Relaxed structures: Mg4YCu2

Films of Mg4YCu2 with (10-11) faces were cut to different thicknesses. Each has the bulk's composition, and bare surfaces. Indices refer to the conventional cell of the ordered crystal (R-3m). The in-plane lattice was held at the bulk's, and all atoms relaxed.

Mg4YCu2 (R-3m), relaxed in PBEsol:
{"group": "R-3m", "cell": {"a": 4.776, "c": 20.449}, "sites": [["Cu", "6c", 0, 0, 0.2835], ["Mg", "6c", 0, 0, 0.1557], ["Mg", "6c", 0, 0, 0.4183], ["Y", "3a", 0, 0, 0]]}

The (10-11) surface of Mg4YCu2 (R-3m), 4.1 Å film, relaxed in r2SCAN:
7
Lattice="4.8309 0 0 -2.4154 6.9684 0 0 0 16.3855" pbc="T T F"
Mg 2.415 6.735 6.121
Mg 0 3.037 7.312
Cu 2.415 4.605 7.809
Y 0 6.147 8.193
Cu 0 0.72 8.576
Mg 2.415 2.289 9.073
Mg 2.415 5.559 10.264

The (10-11) surface of Mg4YCu2 (R-3m), 4.1 Å film, relaxed in PBEsol:
7
Lattice="4.7691 0 0 -2.3846 6.971 0 0 0 16.3855" pbc="T T F"
Mg 2.385 6.769 6.137
Mg 0 3.058 7.305
Cu 2.385 4.599 7.781
Y 0 6.149 8.193
Cu 0 0.728 8.604
Mg 2.385 2.269 9.08
Mg 2.385 5.529 10.248

The (10-11) surface of Mg4YCu2 (R-3m), 8.1 Å film, relaxed in r2SCAN:
14
Lattice="4.8309 0 0 -2.4154 6.9684 0 0 0 20.4399" pbc="T T F"
Mg 2.415 5.697 6.515
Mg 0 3.648 6.73
Cu 0 1.291 7.994
Mg 2.415 2.82 8.441
Y 0 6.623 8.407
Cu 2.415 5.368 9.259
Mg 0 3.739 9.899
Mg 0 0.765 10.54
Cu 0 6.104 11.18
Mg 2.415 1.684 11.999
Y 2.415 4.849 12.033
Cu 0 3.213 12.446
Mg 0 0.856 13.709
Mg 0 5.775 13.925

The (10-11) surface of Mg4YCu2 (R-3m), 8.1 Å film, relaxed in PBEsol:
14
Lattice="4.7691 0 0 -2.3846 6.971 0 0 0 20.4399" pbc="T T F"
Mg 2.385 5.844 6.51
Mg 0 3.739 6.758
Cu 0 1.335 7.988
Mg 2.385 2.799 8.435
Y 0 6.637 8.444
Cu 2.385 5.342 9.25
Mg 0 3.758 9.917
Mg 0 0.748 10.523
Cu 0 6.135 11.19
Mg 2.385 1.706 12.005
Y 2.385 4.84 11.996
Cu 0 3.17 12.452
Mg 0 0.766 13.682
Mg 0 5.633 13.93

The (10-11) surface of Mg4YCu2 (R-3m), 12.2 Å film, relaxed in r2SCAN:
21
Lattice="4.8309 0 0 -2.4154 6.9684 0 0 0 24.4943" pbc="T T F"
Mg 2.415 5.228 6.544
Mg 0 3.301 6.858
Cu 0 0.785 7.562
Y 0 6.34 8.324
Mg 2.415 2.6 8.47
Cu 2.415 5.088 9.4
Mg 0 0.725 10.108
Mg 0 3.819 10.392
Cu 0 6.377 11.195
Mg 2.415 2.025 11.416
Y 2.415 5.325 12.247
Mg 0 1.657 13.079
Cu 0 4.273 13.3
Mg 0 6.831 14.103
Mg 2.415 2.957 14.386
Cu 2.415 5.562 15.094
Mg 0 1.082 16.024
Y 0 4.31 16.17
Cu 2.415 2.897 16.932
Mg 2.415 0.381 17.636
Mg 2.415 5.423 17.95

The (10-11) surface of Mg4YCu2 (R-3m), 12.2 Å film, relaxed in PBEsol:
21
Lattice="4.7691 0 0 -2.3846 6.971 0 0 0 24.4943" pbc="T T F"
Mg 2.385 5.301 6.562
Mg 0 3.354 6.848
Cu 0 0.842 7.601
Mg 2.385 2.564 8.445
Y 0 6.343 8.367
Cu 2.385 5.047 9.42
Mg 0 0.694 10.137
Mg 0 3.832 10.393
Cu 0 6.399 11.208
Mg 2.385 2.059 11.403
Y 2.385 5.327 12.247
Mg 0 1.625 13.091
Cu 0 4.255 13.286
Mg 0 6.823 14.101
Mg 2.385 2.99 14.358
Cu 2.385 5.607 15.074
Mg 0 1.12 16.049
Y 0 4.312 16.127
Cu 2.385 2.842 16.893
Mg 2.385 0.33 17.647
Mg 2.385 5.354 17.932
